Relaxed structures from a DFT study of Be on C's site in SiC (F-43m)

They can include metastable forms and reference structures, such as a clean host or a free molecule. Learned potentials proposed many of the starting structures, and made any amorphous part.

A periodic cell (BeC35Si36, charge +2), relaxed in HSE06:
72
Lattice="0 -4.3567 8.7134 8.7134 0 4.3567 -4.3567 8.7134 0" pbc="T T T"
C -1.144 3.269 1.057
Si -0.203 1.974 1.993
Be 2.234 2.124 2.124
Si 2.304 -0.094 2.178
Si -2.216 4.343 2.163
Si 0.002 6.503 2.17
C 1.104 3.128 3.147
C 1.08 -1.067 3.206
C -1.096 5.41 3.238
C 1.068 7.611 3.249
C -1.151 1.043 3.286
C 3.279 1.114 3.254
C 3.249 5.444 3.269
Si -0.019 -0.015 4.342
Si 6.5 2.174 4.332
Si -0.028 4.286 4.302
Si -2.183 6.514 4.329
Si 2.145 6.512 4.345
Si 4.365 -0.024 4.359
Si 8.547 0.083 4.45
Si 2.164 2.15 4.438
Si 4.337 4.353 4.351
C 3.253 -1.107 5.421
C 5.428 1.074 5.438
C -1.105 3.237 5.428
C 3.26 3.251 5.442
C -3.281 5.438 5.419
C 1.076 5.387 5.392
C 5.421 5.441 5.43
C 1.071 1.048 5.457
C 3.193 7.582 5.454
Si -0.024 -2.21 6.519
Si 2.172 -0.043 6.543
Si 6.483 -0.044 6.545
Si -0.016 2.163 6.533
Si 4.345 2.155 6.538
Si -2.208 4.341 6.517
Si 2.173 4.346 6.521
Si 0.004 6.501 6.486
Si 4.329 6.524 6.506
C 5.402 -1.125 7.626
C -1.101 1.083 7.619
C 3.251 1.051 7.626
C 1.094 3.246 7.602
C 5.426 3.247 7.614
C -1.068 5.399 7.574
C 3.26 5.436 7.607
C 1.071 -1.157 7.656
C -3.308 3.342 7.695
Si 2.302 -2.188 8.624
Si 6.539 -2.192 8.692
Si -0.024 -0.022 8.71
Si 4.358 -0.002 8.714
Si -2.209 2.175 8.701
Si 2.176 2.166 8.698
Si 6.502 2.162 8.714
Si 0.016 4.33 8.679
Si 4.341 4.342 8.696
C 5.447 -3.293 9.769
C 3.272 -1.107 9.837
C 7.618 -1.101 9.792
C 1.077 1.072 9.781
C 5.415 1.089 9.826
C -1.06 3.229 9.761
C 3.257 3.252 9.791
Si 4.488 -2.182 10.883
Si 6.536 0.006 10.88
Si 2.166 0.066 10.882
Si 4.338 2.205 10.914
Si 2.165 4.331 10.866
C 7.56 -3.266 11.941
C 5.443 -1.073 11.978

A periodic cell (BeC35Si36, charge +1, net moment 3 μB), relaxed in HSE06:
72
Lattice="0 -4.3567 8.7134 8.7134 0 4.3567 -4.3567 8.7134 0" pbc="T T T"
Be 1.1 1.091 1.098
C -1.109 3.309 1.092
Si -2.192 4.39 2.197
Si 0.031 6.518 2.191
Si 2.317 -0.118 2.315
Si -0.112 2.315 2.309
C 1.092 -1.108 3.309
C -1.104 1.097 3.307
C 3.311 1.105 3.304
C 1.11 3.307 3.303
C -1.079 5.454 3.283
C 3.276 5.451 3.273
C 1.102 7.625 3.275
Si 0.009 0.013 4.378
Si 4.395 0.004 4.384
Si -2.188 2.2 4.389
Si 2.193 2.194 4.372
Si 6.535 2.192 4.366
Si 0.004 4.378 4.388
Si 4.365 4.367 4.365
Si -2.163 6.524 4.392
Si 2.175 6.518 4.359
C 1.099 1.109 5.445
C 3.285 -1.08 5.455
C 5.467 1.102 5.464
C -1.081 3.278 5.46
C 3.282 3.278 5.454
C -3.262 5.446 5.466
C 1.107 5.451 5.455
C 5.445 5.464 5.454
C 3.248 7.607 5.462
Si 0.005 -2.169 6.534
Si 4.393 -2.163 6.529
Si 2.197 0.033 6.521
Si 6.543 0.014 6.548
Si 0.009 2.19 6.544
Si 4.371 2.196 6.545
Si -2.172 4.362 6.541
Si 2.194 4.363 6.546
Si 4.362 6.538 6.547
C 1.092 -1.051 7.6
C 5.46 -1.078 7.631
C -1.079 1.099 7.631
C 3.283 1.101 7.626
C -3.255 3.246 7.607
C 1.101 3.273 7.629
C 5.453 3.282 7.639
C -1.053 5.448 7.603
C 3.275 5.455 7.636
Si 2.311 -2.044 8.596
Si 6.546 -2.166 8.721
Si 0.01 0.019 8.719
Si 4.388 0.027 8.71
Si -2.171 2.176 8.722
Si 2.19 2.185 8.714
Si 0.019 4.363 8.715
Si 4.36 4.367 8.725
C 5.447 -3.258 9.8
C 3.309 -1.053 9.816
C 7.63 -1.078 9.812
C 1.11 1.087 9.806
C 5.454 1.098 9.815
C -1.049 3.244 9.802
C 3.272 3.271 9.808
Si 4.379 -2.168 10.898
Si 2.193 0.012 10.897
Si 6.545 0.01 10.904
Si 4.357 2.165 10.881
Si 2.166 4.358 10.875
C 7.6 -3.252 11.96
C 5.455 -1.077 11.99
Si 4.238 4.241 12.952

A periodic cell (BeC35Si36, net moment 2 μB), relaxed in HSE06:
72
Lattice="0 -4.3567 8.7134 8.7134 0 4.3567 -4.3567 8.7134 0" pbc="T T T"
Be 1.095 1.167 1.102
C -1.131 3.315 1.1
Si -2.197 4.387 2.19
Si 0.027 6.514 2.185
Si 2.299 -0.086 2.261
Si -0.129 2.235 2.283
C 1.092 -1.097 3.292
C -1.151 1.092 3.342
C 3.307 1.104 3.295
C 1.09 3.295 3.296
C 3.269 5.446 3.27
C -1.085 5.453 3.279
C 1.098 7.624 3.271
Si -0.002 0.015 4.369
Si 4.386 0.005 4.375
Si 2.182 2.192 4.358
Si 6.535 2.196 4.369
Si 0.003 4.368 4.376
Si 4.361 4.366 4.361
Si -2.168 6.533 4.38
Si 2.178 6.52 4.355
C 3.284 -1.081 5.449
C 1.098 1.103 5.44
C 3.279 3.274 5.449
C 1.112 5.45 5.44
C 5.461 1.1 5.461
C -1.086 3.274 5.457
C -3.262 5.447 5.461
C 5.435 5.468 5.453
C 3.239 7.607 5.461
Si 0.01 -2.168 6.542
Si 2.192 0.021 6.525
Si 0.008 2.183 6.539
Si 4.366 2.192 6.542
Si -2.166 4.364 6.542
Si 2.191 4.361 6.537
Si 0.042 6.543 6.516
Si 4.355 6.545 6.544
Si 6.537 0.013 6.556
C 1.104 -1.064 7.603
C 5.453 -1.082 7.63
C -1.078 1.091 7.629
C 3.281 1.097 7.624
C -3.262 3.256 7.617
C 1.105 3.265 7.624
C 5.444 3.282 7.639
C -1.015 5.441 7.564
C 3.271 5.453 7.634
Si 2.318 -2.128 8.616
Si 6.541 -2.169 8.719
Si 0.01 -0.004 8.723
Si 4.381 0.022 8.716
Si -2.172 2.176 8.719
Si 2.189 2.176 8.715
Si 0.018 4.358 8.703
Si 4.357 4.366 8.725
Si 6.513 2.193 8.754
C 5.446 -3.263 9.798
C 3.318 -1.055 9.806
C 7.628 -1.085 9.812
C 1.108 1.078 9.805
C 5.44 1.101 9.826
C -1.044 3.237 9.796
C 3.268 3.27 9.809
Si 4.373 -2.166 10.89
Si 2.185 -0.012 10.891
Si 6.541 0.009 10.901
Si 4.351 2.17 10.894
Si 2.168 4.359 10.881
C 7.6 -3.25 11.963
C 5.451 -1.08 11.988
Si 4.257 4.279 12.999

A periodic cell (BeC35Si36, charge -1, net moment 1 μB), relaxed in HSE06:
72
Lattice="0 -4.3567 8.7134 8.7134 0 4.3567 -4.3567 8.7134 0" pbc="T T T"
Be 1.137 1.111 1.128
C -1.137 3.312 1.088
Si -0.11 2.211 2.238
Si -2.199 4.381 2.182
Si 0.02 6.509 2.18
Si 2.261 -0.059 2.266
C 1.094 -1.133 3.322
C -1.143 1.086 3.33
C 3.331 1.088 3.326
C 1.09 3.286 3.283
C -1.088 5.441 3.277
C 3.264 5.442 3.264
C 1.097 7.617 3.267
Si 2.187 2.182 4.343
Si 0.001 0.003 4.356
Si 4.39 -0.001 4.38
Si 6.529 2.192 4.355
Si 0.002 4.357 4.363
Si 4.355 4.365 4.357
Si -2.175 6.517 4.383
Si 2.184 6.527 4.352
C 3.282 -1.09 5.447
C 1.094 1.106 5.426
C -1.092 3.266 5.447
C 3.273 3.272 5.447
C 1.109 5.446 5.432
C 3.248 7.619 5.448
C 5.47 1.094 5.465
C -3.271 5.431 5.466
C 5.428 5.466 5.451
Si -0.006 -2.169 6.529
Si 2.183 0.02 6.508
Si 0 2.178 6.529
Si 4.364 2.184 6.535
Si -2.177 4.351 6.542
Si 2.183 4.358 6.534
Si 0.027 6.532 6.515
Si 4.356 6.555 6.544
Si 6.544 0.006 6.55
C 5.446 -1.089 7.62
C 1.087 -1.046 7.569
C -1.094 1.094 7.621
C 3.273 1.092 7.616
C -3.275 3.255 7.616
C 1.092 3.262 7.618
C 5.439 3.277 7.632
C -1.035 5.434 7.56
C 3.263 5.451 7.627
Si 2.24 -2.145 8.599
Si 6.527 -2.174 8.712
Si 0 -0.004 8.708
Si 4.363 0.005 8.708
Si -2.18 2.188 8.723
Si 2.178 2.17 8.708
Si 6.512 2.183 8.739
Si -0.013 4.348 8.705
Si 4.35 4.363 8.72
C 5.424 -3.27 9.785
C 3.295 -1.075 9.792
C 7.613 -1.085 9.799
C 1.106 1.067 9.799
C 5.427 1.096 9.815
C -1.043 3.218 9.809
C 3.257 3.266 9.8
Si 4.348 -2.183 10.889
Si 2.183 -0.022 10.882
Si 6.528 0.007 10.892
Si 4.345 2.174 10.892
Si 2.152 4.359 10.869
C 7.57 -3.251 11.931
C 5.437 -1.082 11.978
Si 4.279 4.357 13.004

A periodic cell (BeC35Si36, charge -2), relaxed in HSE06:
72
Lattice="0 -4.3567 8.7134 8.7134 0 4.3567 -4.3567 8.7134 0" pbc="T T T"
Be 1.091 1.088 1.09
C -1.135 3.32 1.093
Si 2.219 -0.043 2.221
Si -0.034 2.225 2.215
Si -2.194 4.381 2.179
Si 0.014 6.512 2.175
C 1.092 -1.135 3.319
C -1.126 1.1 3.316
C 3.318 1.086 3.313
C 1.089 3.319 3.308
C -1.09 5.445 3.28
C 3.264 5.441 3.263
C 1.091 7.613 3.265
Si 0.002 0.006 4.346
Si 2.182 2.187 4.336
Si 4.382 0.005 4.371
Si 6.549 2.184 4.358
Si 0.001 4.366 4.376
Si 4.357 4.365 4.356
Si -2.181 6.522 4.381
Si 2.173 6.519 4.357
C 3.28 -1.087 5.447
C 1.094 1.109 5.425
C 3.272 3.273 5.447
C 1.09 5.447 5.447
C 3.222 7.583 5.444
C 5.469 1.094 5.462
C -1.093 3.273 5.452
C -3.27 5.43 5.468
C 5.428 5.465 5.451
Si -0.004 -2.178 6.548
Si 2.179 0.019 6.511
Si 6.56 0.008 6.541
Si -0.002 2.18 6.528
Si 4.367 2.187 6.534
Si 2.178 4.36 6.536
Si 0.018 6.535 6.529
Si 4.35 6.556 6.539
Si -2.184 4.352 6.558
C 5.453 -1.083 7.62
C 1.093 -1.041 7.572
C -1.09 1.091 7.619
C 3.276 1.095 7.613
C -3.278 3.217 7.585
C 1.089 3.264 7.62
C 5.441 3.279 7.632
C -1.051 5.449 7.578
C 3.263 5.447 7.63
Si 6.528 -2.174 8.714
Si 2.213 -2.136 8.673
Si 0 -0.01 8.708
Si 4.375 0.012 8.709
Si -2.183 2.188 8.714
Si 2.176 2.17 8.707
Si 6.527 2.183 8.731
Si -0.023 4.355 8.707
Si 4.351 4.36 8.723
C 5.424 -3.271 9.785
C 7.621 -1.088 9.801
C 3.316 -1.046 9.794
C 1.105 1.068 9.798
C 5.443 1.093 9.799
C -1.046 3.215 9.805
C 3.256 3.26 9.797
Si 4.346 -2.178 10.887
Si 2.186 -0.019 10.887
Si 6.533 0.004 10.889
Si 4.352 2.162 10.883
Si 2.155 4.358 10.875
C 7.573 -3.271 11.933
C 5.444 -1.085 11.981
Si 4.315 4.32 13.031

A periodic cell (BeC35Si36), relaxed in HSE06:
72
Lattice="0 -4.3567 8.7134 8.7134 0 4.3567 -4.3567 8.7134 0" pbc="T T T"
Si -0.002 0.045 0.015
C -1.164 3.336 1.082
Be 1.308 1.31 1.307
Si -0.208 2.229 2.229
Si -2.21 4.397 2.188
Si 0.043 6.501 2.189
Si 2.255 -0.162 2.254
C 1.092 -1.154 3.337
C -1.163 1.089 3.338
C 3.302 1.075 3.294
C 1.093 3.26 3.252
C -1.081 5.442 3.281
C 3.272 5.449 3.271
C 1.112 7.624 3.277
Si 2.184 2.173 4.338
Si 0.001 0.005 4.36
Si 4.385 -0.001 4.373
Si 6.517 2.203 4.358
Si 0.009 4.356 4.358
Si 4.357 4.362 4.358
Si -2.167 6.511 4.398
Si 2.209 6.547 4.357
C 3.287 -1.086 5.448
C 1.093 1.111 5.421
C -1.084 3.268 5.447
C 3.271 3.267 5.439
C 1.133 5.454 5.425
C 5.459 1.098 5.46
C -3.264 5.431 5.472
C 5.424 5.469 5.451
C 3.291 7.662 5.476
Si 0.003 -2.156 6.523
Si 2.189 0.038 6.499
Si 0.005 2.18 6.532
Si 4.362 2.189 6.536
Si -2.159 4.356 6.54
Si 2.188 4.353 6.533
Si 0.041 6.538 6.509
Si 6.527 0.013 6.559
Si 4.358 6.542 6.559
C 1.09 -1.027 7.548
C 5.447 -1.088 7.627
C -1.091 1.091 7.617
C 3.276 1.098 7.621
C 1.099 3.263 7.623
C 5.438 3.283 7.635
C -1.014 5.435 7.556
C 3.261 5.445 7.631
C -3.247 3.3 7.665
Si 2.242 -2.128 8.516
Si 6.531 -2.176 8.716
Si 0.002 0.003 8.706
Si 4.359 0.008 8.713
Si -2.163 2.175 8.729
Si 2.186 2.176 8.717
Si 0.01 4.347 8.717
Si 4.353 4.364 8.727
Si 6.502 2.191 8.751
C 5.45 -3.272 9.807
C 3.279 -1.097 9.794
C 7.613 -1.085 9.797
C 1.114 1.064 9.8
C 5.42 1.106 9.838
C -1.02 3.196 9.81
C 3.268 3.274 9.817
Si 4.352 -2.194 10.885
Si 2.186 -0.017 10.878
Si 6.528 0.003 10.894
Si 4.351 2.195 10.918
Si 2.187 4.365 10.904
C 7.632 -3.23 11.993
C 5.431 -1.087 11.972

A periodic cell (BeC35Si36, charge +2, net moment 2 μB), relaxed in HSE06:
72
Lattice="0 -4.3567 8.7134 8.7134 0 4.3567 -4.3567 8.7134 0" pbc="T T T"
C -1.101 3.236 1.071
Si 2.22 -0.085 2.232
Si -0.134 2.093 2.184
Be 2.164 2.11 2.16
Si -2.198 4.333 2.17
Si -0.018 6.52 2.167
C 1.117 3.2 3.212
C -1.093 5.414 3.245
C 1.068 7.615 3.245
C 1.07 -1.108 3.255
C -1.145 1.04 3.295
C 3.265 1.12 3.265
C 3.26 5.442 3.262
Si 6.52 2.158 4.343
Si -0.017 4.323 4.332
Si -2.183 6.502 4.347
Si 2.165 6.529 4.338
Si -0.019 -0.023 4.355
Si 4.362 -0.022 4.356
Si 4.346 4.346 4.352
Si 2.174 2.165 4.46
C 3.255 -1.104 5.419
C 1.07 1.062 5.448
C 5.432 1.074 5.435
C -1.097 3.233 5.421
C -3.281 5.428 5.428
C 1.094 5.415 5.402
C 5.434 5.429 5.433
C 3.258 7.62 5.436
C 3.268 3.259 5.457
Si -0.024 -2.195 6.504
Si 2.172 -0.028 6.527
Si 6.506 -0.029 6.528
Si -0.017 2.162 6.535
Si 4.352 2.154 6.541
Si -2.189 4.33 6.5
Si 2.169 4.351 6.53
Si 0.005 6.513 6.49
Si 4.341 6.516 6.514
C 1.065 -1.115 7.604
C 5.417 -1.119 7.611
C -1.102 1.075 7.62
C 3.248 1.056 7.622
C 5.433 3.245 7.617
C -3.278 3.27 7.619
C 1.079 3.252 7.609
C -1.065 5.405 7.557
C 3.258 5.436 7.607
Si 2.19 -2.243 8.571
Si 6.532 -2.191 8.688
Si -0.015 -0.024 8.7
Si 4.336 -0.028 8.699
Si -2.202 2.161 8.699
Si 2.167 2.169 8.693
Si 6.498 2.155 8.717
Si -0.007 4.341 8.686
Si 4.343 4.343 8.696
C 5.44 -3.288 9.77
C 3.219 -1.146 9.827
C 7.606 -1.103 9.787
C 1.065 1.083 9.78
C 5.41 1.061 9.81
C 3.255 3.249 9.783
C -1.111 3.262 9.777
Si 4.458 -2.189 10.88
Si 6.531 -0.007 10.883
Si 2.164 0.075 10.877
Si 4.339 2.173 10.879
Si 2.162 4.33 10.858
C 7.577 -3.267 11.931
C 5.445 -1.091 11.98
Si 4.279 4.365 13.002

A periodic cell (BeC35Si36, charge +1, net moment 1 μB), relaxed in HSE06:
72
Lattice="0 -4.3567 8.7134 8.7134 0 4.3567 -4.3567 8.7134 0" pbc="T T T"
C -1.147 3.322 1.093
Be 1.293 1.354 1.309
Si -2.207 4.396 2.193
Si 0.046 6.505 2.189
Si 2.327 -0.18 2.297
Si -0.219 2.24 2.292
C 1.09 -1.118 3.306
C 3.289 1.098 3.28
C 1.094 3.27 3.269
C -1.08 5.451 3.279
C 3.273 5.451 3.272
C 1.108 7.63 3.275
C -1.173 1.084 3.353
Si -0.005 0.01 4.372
Si 4.387 -0.002 4.376
Si 2.178 2.183 4.36
Si 6.521 2.204 4.366
Si 0.005 4.365 4.367
Si 4.358 4.363 4.361
Si -2.163 6.518 4.392
Si 2.201 6.541 4.353
C 3.285 -1.082 5.447
C 1.091 1.104 5.434
C 3.274 3.269 5.443
C 1.134 5.455 5.425
C 5.433 5.468 5.449
C 5.454 1.102 5.457
C -1.083 3.269 5.451
C -3.262 5.442 5.464
C 3.284 7.657 5.473
Si 0.009 -2.16 6.528
Si 2.194 0.033 6.513
Si 0.008 2.182 6.54
Si 4.362 2.193 6.541
Si -2.156 4.361 6.533
Si 2.195 4.358 6.535
Si 0.053 6.543 6.503
Si 4.358 6.538 6.548
Si 6.523 0.014 6.559
C -0.998 5.431 7.549
C 1.1 -1.054 7.581
C 5.448 -1.084 7.63
C -1.081 1.088 7.626
C 3.279 1.097 7.623
C 1.107 3.264 7.623
C 5.441 3.283 7.637
C 3.268 5.453 7.629
C -3.245 3.297 7.657
Si 2.32 -2.122 8.517
Si 6.541 -2.17 8.715
Si 0.01 -0.001 8.719
Si 4.369 0.02 8.713
Si -2.164 2.169 8.723
Si 2.193 2.18 8.716
Si 0.032 4.355 8.708
Si 4.355 4.368 8.724
Si 6.495 2.195 8.761
C 5.456 -3.262 9.806
C 3.288 -1.085 9.804
C 7.621 -1.085 9.807
C 1.113 1.074 9.801
C 5.425 1.104 9.846
C -1.029 3.22 9.797
C 3.272 3.278 9.816
Si 4.372 -2.176 10.886
Si 2.184 -0.007 10.885
Si 6.536 0.005 10.902
Si 4.348 2.189 10.911
Si 2.185 4.363 10.894
C 7.628 -3.229 11.991
C 5.44 -1.083 11.981
Si 4.311 4.356 13.04

A periodic cell (BeC35Si36, charge +4), relaxed in DD-RSH-CAM:
72
Lattice="0 -4.3567 8.7134 8.7134 0 4.3567 -4.3567 8.7134 0" pbc="T T T"
C -1.106 3.251 1.059
Be 2.17 2.167 2.173
Si -2.215 4.347 2.178
Si -0.01 6.508 2.169
Si 2.261 -0.181 2.261
Si -0.181 2.253 2.262
C 3.224 1.114 3.224
C 1.124 3.213 3.226
C -1.096 5.417 3.247
C 1.066 7.613 3.245
C 1.058 -1.116 3.254
C -1.112 1.049 3.258
C 3.263 5.437 3.263
Si 6.513 2.155 4.348
Si 2.144 6.509 4.334
Si -0.015 -0.023 4.359
Si 4.359 -0.032 4.356
Si -0.032 4.345 4.356
Si 4.346 4.333 4.351
Si -2.183 6.495 4.358
Si 2.168 2.159 4.471
C 3.25 -1.103 5.421
C 5.421 1.076 5.426
C -1.098 3.238 5.429
C -3.283 5.424 5.428
C 1.09 5.417 5.422
C 5.43 5.423 5.427
C 3.256 7.611 5.446
C 1.061 1.062 5.451
C 3.265 3.254 5.453
Si -0.015 -2.2 6.497
Si 2.177 -0.011 6.517
Si 6.498 -0.019 6.518
Si -0.02 2.164 6.54
Si 4.349 2.158 6.539
Si -2.193 4.338 6.498
Si 2.17 4.343 6.536
Si 0.005 6.526 6.498
Si 4.342 6.493 6.518
C 1.054 -1.107 7.607
C 5.427 -1.116 7.613
C -1.103 1.07 7.616
C 3.249 1.059 7.621
C 5.433 3.245 7.616
C -3.261 3.251 7.611
C 1.076 3.253 7.609
C -1.095 5.41 7.599
C 3.259 5.429 7.607
Si 2.257 -2.107 8.536
Si 6.542 -2.194 8.688
Si -0.017 -0.004 8.698
Si 4.355 -0.011 8.683
Si -2.195 2.137 8.699
Si 2.166 2.173 8.688
Si 6.498 2.168 8.717
Si 0.007 4.338 8.693
Si 4.34 4.338 8.695
C 5.454 -3.29 9.775
C 3.223 -1.143 9.839
C 7.612 -1.107 9.787
C 1.067 1.086 9.777
C 5.427 1.055 9.805
C -1.102 3.249 9.765
C 3.257 3.244 9.784
Si 4.469 -2.198 10.879
Si 6.539 -0.017 10.882
Si 2.162 0.098 10.876
Si 4.335 2.15 10.854
Si 2.163 4.317 10.855
C 7.612 -3.272 11.965
C 5.449 -1.1 11.978
Si 4.193 4.186 12.9

A periodic cell (BeC35Si36, charge +3, net moment 1 μB), relaxed in DD-RSH-CAM:
72
Lattice="0 -4.3567 8.7134 8.7134 0 4.3567 -4.3567 8.7134 0" pbc="T T T"
C -1.127 3.264 1.059
Be 2.216 2.154 2.139
Si 2.268 -0.133 2.222
Si -0.185 2.14 2.16
Si -2.218 4.347 2.173
Si -0.011 6.511 2.171
C 1.064 -1.091 3.236
C 3.245 1.12 3.238
C 1.111 3.177 3.187
C -1.101 5.418 3.245
C 1.061 7.614 3.249
C -1.138 1.048 3.279
C 3.252 5.444 3.269
Si 6.506 2.166 4.344
Si -0.036 4.321 4.333
Si -2.187 6.506 4.348
Si 2.139 6.513 4.341
Si 4.193 8.65 4.309
Si -0.021 -0.017 4.355
Si 4.357 -0.024 4.359
Si 4.339 4.346 4.353
Si 2.163 2.159 4.455
C 3.248 -1.101 5.422
C 5.42 1.08 5.433
C -1.106 3.241 5.432
C 3.257 3.258 5.448
C -3.287 5.434 5.428
C 1.078 5.406 5.41
C 5.422 5.434 5.432
C 1.063 1.06 5.455
C 3.214 7.59 5.457
Si -0.022 -2.201 6.513
Si 2.173 -0.021 6.531
Si 6.487 -0.027 6.532
Si -0.021 2.167 6.539
Si 4.343 2.163 6.538
Si -2.203 4.343 6.511
Si 2.166 4.348 6.532
Si 0 6.517 6.495
Si 4.33 6.508 6.518
C 1.063 -1.127 7.632
C 5.413 -1.117 7.621
C -1.104 1.078 7.619
C 3.247 1.063 7.624
C 1.078 3.254 7.609
C 5.426 3.25 7.617
C -1.085 5.41 7.588
C 3.253 5.434 7.611
C -3.289 3.292 7.651
Si 2.282 -2.137 8.583
Si 6.537 -2.19 8.693
Si -0.021 -0.01 8.705
Si 4.355 0.003 8.698
Si -2.205 2.154 8.701
Si 2.167 2.174 8.694
Si 6.497 2.169 8.717
Si 0.004 4.339 8.69
Si 4.336 4.343 8.699
C 5.447 -3.288 9.775
C 3.254 -1.109 9.841
C 7.612 -1.102 9.792
C 1.066 1.086 9.78
C 5.42 1.076 9.816
C -1.092 3.244 9.765
C 3.252 3.252 9.79
Si 4.478 -2.184 10.883
Si 6.535 -0.003 10.883
Si 2.162 0.091 10.878
Si 4.331 2.177 10.882
Si 2.16 4.326 10.864
C 7.582 -3.267 11.955
C 5.446 -1.083 11.981

A periodic cell (BeC35Si36, charge +2), relaxed in DD-RSH-CAM:
72
Lattice="0 -4.3567 8.7134 8.7134 0 4.3567 -4.3567 8.7134 0" pbc="T T T"
C -1.145 3.27 1.057
Si -0.203 1.977 1.997
Be 2.234 2.126 2.126
Si 2.304 -0.097 2.18
Si -2.216 4.343 2.164
Si 0.002 6.504 2.17
C 1.078 -1.069 3.208
C 1.106 3.131 3.15
C -1.096 5.41 3.237
C 1.068 7.611 3.249
C -1.151 1.043 3.288
C 3.278 1.114 3.254
C 3.249 5.444 3.269
Si -0.018 -0.015 4.342
Si 6.501 2.174 4.333
Si -0.029 4.288 4.304
Si -2.182 6.514 4.33
Si 2.146 6.513 4.345
Si 4.366 -0.024 4.359
Si 8.547 0.08 4.446
Si 2.165 2.15 4.439
Si 4.337 4.352 4.35
C 3.253 -1.106 5.421
C 5.429 1.074 5.437
C -1.106 3.237 5.428
C 3.261 3.25 5.443
C -3.281 5.438 5.418
C 1.078 5.388 5.392
C 5.421 5.439 5.429
C 1.07 1.049 5.457
C 3.194 7.581 5.455
Si -0.024 -2.211 6.518
Si 2.172 -0.043 6.543
Si 6.484 -0.043 6.545
Si -0.016 2.163 6.534
Si 4.345 2.154 6.538
Si -2.208 4.342 6.517
Si 2.173 4.346 6.521
Si 0.004 6.501 6.486
Si 4.329 6.522 6.505
C 5.404 -1.125 7.625
C -1.101 1.082 7.619
C 3.251 1.052 7.626
C 1.093 3.247 7.603
C 5.427 3.247 7.614
C -1.068 5.399 7.572
C 3.26 5.436 7.608
C 1.069 -1.155 7.654
C -3.307 3.339 7.693
Si 2.302 -2.186 8.621
Si 6.539 -2.192 8.692
Si -0.024 -0.022 8.711
Si 4.357 -0.002 8.713
Si -2.209 2.174 8.701
Si 2.175 2.167 8.698
Si 6.501 2.162 8.715
Si 0.014 4.33 8.679
Si 4.34 4.342 8.696
C 5.446 -3.293 9.769
C 3.272 -1.107 9.837
C 7.618 -1.101 9.792
C 1.077 1.073 9.781
C 5.415 1.087 9.826
C -1.06 3.228 9.76
C 3.256 3.253 9.791
Si 4.487 -2.182 10.883
Si 6.536 0.005 10.88
Si 2.166 0.067 10.881
Si 4.337 2.203 10.912
Si 2.165 4.331 10.865
C 7.56 -3.266 11.94
C 5.443 -1.074 11.978

A periodic cell (BeC35Si36, charge +1, net moment 3 μB), relaxed in DD-RSH-CAM:
72
Lattice="0 -4.3567 8.7134 8.7134 0 4.3567 -4.3567 8.7134 0" pbc="T T T"
Be 1.1 1.091 1.098
C -1.11 3.31 1.091
Si -2.193 4.39 2.197
Si 0.031 6.518 2.191
Si 2.318 -0.119 2.315
Si -0.113 2.316 2.31
C 1.091 -1.109 3.309
C -1.105 1.097 3.308
C 3.311 1.105 3.305
C 1.11 3.308 3.303
C 3.276 5.45 3.273
C -1.079 5.454 3.283
C 1.102 7.625 3.274
Si 0.01 0.014 4.378
Si 4.395 0.004 4.384
Si -2.188 2.2 4.39
Si 2.193 2.193 4.372
Si 6.535 2.191 4.366
Si 0.003 4.378 4.389
Si 4.365 4.367 4.365
Si -2.163 6.524 4.392
Si 2.175 6.518 4.359
C 1.099 1.11 5.445
C 3.285 -1.08 5.455
C 5.466 1.102 5.465
C -1.082 3.278 5.46
C 3.282 3.278 5.454
C -3.262 5.446 5.465
C 1.107 5.451 5.455
C 5.445 5.464 5.454
C 3.248 7.607 5.462
Si 0.006 -2.169 6.534
Si 4.394 -2.163 6.529
Si 2.198 0.034 6.521
Si 6.543 0.015 6.548
Si 0.009 2.19 6.544
Si 4.371 2.196 6.545
Si -2.173 4.363 6.541
Si 2.194 4.363 6.546
Si 4.362 6.538 6.547
C 5.461 -1.078 7.63
C 1.091 -1.05 7.6
C -1.079 1.099 7.631
C 3.283 1.101 7.626
C -3.254 3.245 7.607
C 1.101 3.273 7.629
C 5.453 3.282 7.639
C -1.053 5.448 7.603
C 3.275 5.455 7.636
Si 2.311 -2.043 8.596
Si 6.546 -2.166 8.721
Si 0.011 0.019 8.72
Si 4.388 0.027 8.71
Si -2.171 2.176 8.722
Si 2.19 2.185 8.714
Si 0.018 4.364 8.715
Si 4.36 4.367 8.725
C 5.447 -3.258 9.799
C 3.31 -1.053 9.816
C 7.63 -1.078 9.812
C 1.11 1.088 9.806
C 5.454 1.098 9.816
C -1.048 3.244 9.801
C 3.272 3.271 9.808
Si 4.38 -2.168 10.898
Si 2.192 0.011 10.896
Si 6.545 0.01 10.904
Si 4.356 2.165 10.881
Si 2.166 4.358 10.875
C 7.6 -3.251 11.959
C 5.455 -1.077 11.99
Si 4.238 4.24 12.951
